Relaxed structures: ScCu2Ga

In ScCu2Ga, one Sc atom in 8 was replaced by Lu, Hf or W. All runs used one cell of 32 atoms, in which the atoms and the lattice relaxed.

ScCu2Ga (Fm-3m), relaxed in r2SCAN:
{"group": "Fm-3m", "cell": {"a": 6.131}, "sites": [["Cu", "8c", 0.25, 0.25, 0.25], ["Ga", "4b", 0, 0, 0.5], ["Sc", "4a", 0, 0, 0]]}

ScCu2Ga (Fm-3m), relaxed in r2SCAN+D3(BJ):
{"group": "Fm-3m", "cell": {"a": 6.086}, "sites": [["Cu", "8c", 0.25, 0.25, 0.25], ["Ga", "4b", 0, 0, 0.5], ["Sc", "4a", 0, 0, 0]]}

ScCu2Ga (Fm-3m), relaxed in HSE06:
{"group": "Fm-3m", "cell": {"a": 6.183}, "sites": [["Cu", "8c", 0.25, 0.25, 0.25], ["Ga", "4b", 0, 0, 0.5], ["Sc", "4a", 0, 0, 0]]}

ScCu2Ga (Fm-3m), relaxed in HSEsol:
{"group": "Fm-3m", "cell": {"a": 6.11}, "sites": [["Cu", "8c", 0.25, 0.25, 0.25], ["Ga", "4b", 0, 0, 0.5], ["Sc", "4a", 0, 0, 0]]}

Lu substituting for Sc in ScCu2Ga (Fm-3m), 1 in 8, relaxed in r2SCAN:
{"group": "Fm-3m", "cell": {"a": 12.3}, "sites": [["Cu", "32f", 0.1251, 0.1251, 0.3749], ["Cu", "32f", 0.1276, 0.1276, 0.1276], ["Ga", "8c", 0.25, 0.25, 0.25], ["Ga", "24e", 0, 0, 0.2509], ["Lu", "4a", 0, 0, 0], ["Sc", "4b", 0, 0, 0.5], ["Sc", "24d", 0, 0.25, 0.25]]}

Lu substituting for Sc in ScCu2Ga (Fm-3m), 1 in 8, relaxed in PBEsol:
{"group": "Fm-3m", "cell": {"a": 12.23}, "sites": [["Cu", "32f", 0.1251, 0.1251, 0.3749], ["Cu", "32f", 0.1276, 0.1276, 0.1276], ["Ga", "8c", 0.25, 0.25, 0.25], ["Ga", "24e", 0, 0, 0.2508], ["Lu", "4a", 0, 0, 0], ["Sc", "4b", 0, 0, 0.5], ["Sc", "24d", 0, 0.25, 0.25]]}

Lu substituting for Sc in ScCu2Ga (Fm-3m), 1 in 8, relaxed in r2SCAN+D3(BJ):
{"group": "Fm-3m", "cell": {"a": 12.21}, "sites": [["Cu", "32f", 0.1251, 0.1251, 0.3749], ["Cu", "32f", 0.1275, 0.1275, 0.1275], ["Ga", "8c", 0.25, 0.25, 0.25], ["Ga", "24e", 0, 0, 0.2508], ["Lu", "4a", 0, 0, 0], ["Sc", "4b", 0, 0, 0.5], ["Sc", "24d", 0, 0.25, 0.25]]}

Lu substituting for Sc in ScCu2Ga (Fm-3m), 1 in 8, relaxed in HSE06:
{"group": "Fm-3m", "cell": {"a": 12.411}, "sites": [["Cu", "32f", 0.125, 0.125, 0.375], ["Cu", "32f", 0.1277, 0.1277, 0.1277], ["Ga", "8c", 0.25, 0.25, 0.25], ["Ga", "24e", 0, 0, 0.251], ["Lu", "4a", 0, 0, 0], ["Sc", "4b", 0, 0, 0.5], ["Sc", "24d", 0, 0.25, 0.25]]}

Lu substituting for Sc in ScCu2Ga (Fm-3m), 1 in 8, relaxed in HSEsol:
{"group": "Fm-3m", "cell": {"a": 12.262}, "sites": [["Cu", "32f", 0.1251, 0.1251, 0.3749], ["Cu", "32f", 0.1276, 0.1276, 0.1276], ["Ga", "8c", 0.25, 0.25, 0.25], ["Ga", "24e", 0, 0, 0.251], ["Lu", "4a", 0, 0, 0], ["Sc", "4b", 0, 0, 0.5], ["Sc", "24d", 0, 0.25, 0.25]]}

Hf substituting for Sc in ScCu2Ga (Fm-3m), 1 in 8, relaxed in r2SCAN:
{"group": "Fm-3m", "cell": {"a": 12.263}, "sites": [["Cu", "32f", 0.125, 0.125, 0.375], ["Cu", "32f", 0.1251, 0.1251, 0.1251], ["Ga", "8c", 0.25, 0.25, 0.25], ["Ga", "24e", 0, 0, 0.2503], ["Hf", "4a", 0, 0, 0], ["Sc", "4b", 0, 0, 0.5], ["Sc", "24d", 0, 0.25, 0.25]]}

Hf substituting for Sc in ScCu2Ga (Fm-3m), 1 in 8, relaxed in PBEsol:
{"group": "Fm-3m", "cell": {"a": 12.196}, "sites": [["Cu", "32f", 0.125, 0.125, 0.375], ["Cu", "32f", 0.1253, 0.1253, 0.1253], ["Ga", "8c", 0.25, 0.25, 0.25], ["Ga", "24e", 0, 0, 0.2504], ["Hf", "4a", 0, 0, 0], ["Sc", "4b", 0, 0, 0.5], ["Sc", "24d", 0, 0.25, 0.25]]}

Hf substituting for Sc in ScCu2Ga (Fm-3m), 1 in 8, relaxed in r2SCAN+D3(BJ):
{"group": "Fm-3m", "cell": {"a": 12.175}, "sites": [["Cu", "32f", 0.125, 0.125, 0.375], ["Cu", "32f", 0.1253, 0.1253, 0.1253], ["Ga", "8c", 0.25, 0.25, 0.25], ["Ga", "24e", 0, 0, 0.2503], ["Hf", "4a", 0, 0, 0], ["Sc", "4b", 0, 0, 0.5], ["Sc", "24d", 0, 0.25, 0.25]]}

Hf substituting for Sc in ScCu2Ga (Fm-3m), 1 in 8, relaxed in HSE06:
{"group": "Fm-3m", "cell": {"a": 12.361}, "sites": [["Cu", "32f", 0.125, 0.125, 0.375], ["Cu", "32f", 0.1253, 0.1253, 0.1253], ["Ga", "8c", 0.25, 0.25, 0.25], ["Ga", "24e", 0, 0, 0.2499], ["Hf", "4a", 0, 0, 0], ["Sc", "4b", 0, 0, 0.5], ["Sc", "24d", 0, 0.25, 0.25]]}

Hf substituting for Sc in ScCu2Ga (Fm-3m), 1 in 8, relaxed in HSEsol:
{"group": "Fm-3m", "cell": {"a": 12.218}, "sites": [["Cu", "32f", 0.125, 0.125, 0.375], ["Cu", "32f", 0.1254, 0.1254, 0.1254], ["Ga", "8c", 0.25, 0.25, 0.25], ["Ga", "24e", 0, 0, 0.25], ["Hf", "4a", 0, 0, 0], ["Sc", "4b", 0, 0, 0.5], ["Sc", "24d", 0, 0.25, 0.25]]}

W substituting for Sc in ScCu2Ga (Fm-3m), 1 in 8, relaxed in r2SCAN:
{"group": "Fm-3m", "cell": {"a": 12.213}, "sites": [["Cu", "32f", 0.1214, 0.1214, 0.1214], ["Cu", "32f", 0.1254, 0.1254, 0.3746], ["Ga", "8c", 0.25, 0.25, 0.25], ["Ga", "24e", 0, 0, 0.2515], ["Sc", "4b", 0, 0, 0.5], ["Sc", "24d", 0, 0.25, 0.25], ["W", "4a", 0, 0, 0]]}

W substituting for Sc in ScCu2Ga (Fm-3m), 1 in 8, relaxed in PBEsol:
{"group": "Fm-3m", "cell": {"a": 12.146}, "sites": [["Cu", "32f", 0.1219, 0.1219, 0.1219], ["Cu", "32f", 0.1254, 0.1254, 0.3746], ["Ga", "8c", 0.25, 0.25, 0.25], ["Ga", "24e", 0, 0, 0.2513], ["Sc", "4b", 0, 0, 0.5], ["Sc", "24d", 0, 0.25, 0.25], ["W", "4a", 0, 0, 0]]}

W substituting for Sc in ScCu2Ga (Fm-3m), 1 in 8, relaxed in r2SCAN+D3(BJ):
{"group": "Fm-3m", "cell": {"a": 12.124}, "sites": [["Cu", "32f", 0.1219, 0.1219, 0.1219], ["Cu", "32f", 0.1253, 0.1253, 0.3747], ["Ga", "8c", 0.25, 0.25, 0.25], ["Ga", "24e", 0, 0, 0.2512], ["Sc", "4b", 0, 0, 0.5], ["Sc", "24d", 0, 0.25, 0.25], ["W", "4a", 0, 0, 0]]}

W substituting for Sc in ScCu2Ga (Fm-3m), 1 in 8, relaxed in HSE06:
{"group": "Fm-3m", "cell": {"a": 12.3}, "sites": [["Cu", "32f", 0.1216, 0.1216, 0.1216], ["Cu", "32f", 0.1254, 0.1254, 0.3746], ["Ga", "8c", 0.25, 0.25, 0.25], ["Ga", "24e", 0, 0, 0.2508], ["Sc", "4b", 0, 0, 0.5], ["Sc", "24d", 0, 0.25, 0.25], ["W", "4a", 0, 0, 0]]}

W substituting for Sc in ScCu2Ga (Fm-3m), 1 in 8, relaxed in HSEsol:
{"group": "Fm-3m", "cell": {"a": 12.158}, "sites": [["Cu", "32f", 0.1219, 0.1219, 0.1219], ["Cu", "32f", 0.1254, 0.1254, 0.3746], ["Ga", "8c", 0.25, 0.25, 0.25], ["Ga", "24e", 0, 0, 0.2506], ["Sc", "4b", 0, 0, 0.5], ["Sc", "24d", 0, 0.25, 0.25], ["W", "4a", 0, 0, 0]]}
